Orthorhombic ScTaGaAl from first principles

The starting structure is that of TiAl (P4/mmm), with half of the Al replaced by Ga and Ti replaced by equal parts of Sc and Ta in one ordered arrangement.

How was it computed?
We optimised the atoms and lattice with plane-wave PBEsol in VASP, keeping the symmetry. For comparison we relaxed it with the machine-learned potential MACE-MPA-0.

Computing times, on virtual CPUs of a shared server
Method | k-points | One run
PBEsol (VASP) | 13×9×6 | 76 s on 1 CPU
MACE-MPA-0 | n/a | under 1 s on 1 CPU
One run is the wall time to compute the 4-atom cell from scratch, at fixed geometry with those k-points, plus any analysis of its bands, orbitals and charges, which differs between methods.

The density of states is a broadened average over interpolated bands, and can be 20% or more from the value at the Fermi level itself. The Fermi velocity is from interpolated bands, which at times puts it 10 to 20% too low.

Where are the atoms?
The crystal is orthorhombic, Pmm2 (No. 25), with a = 2.909 Å, b = 4.017 Å, c = 5.845 Å. Its sites are Al 1a (0, 0, 0.482); Sc 1d (1/2, 1/2, 0.754); Ga 1a (0, 0, 0.014); Ta 1d (1/2, 1/2, 0.251).

What does the calculation predict?
Property | PBEsol | MACE-MPA-0
Formation energy (eV/atom) | −0.337 | −0.330
Volume per atom (Å³) | 17.08 | 17.28
Bulk modulus (GPa) | 119 | 121
Density of states at E_F (states/eV per atom) | 0.64 | n/a
Shear modulus (GPa) | 66 | 63
Debye temperature from elasticity (K) | 374 | 367
Highest phonon at Γ (cm⁻¹) | 316 | 273
Mean Fermi velocity (10⁵ m/s) | 3.9 | n/a

It has no band gap in PBEsol, and the states at the Fermi level are mainly Sc d and Ta d.

What is known of its stability?
At 0 K, PBEsol finds no imaginary vibration at the zone centre.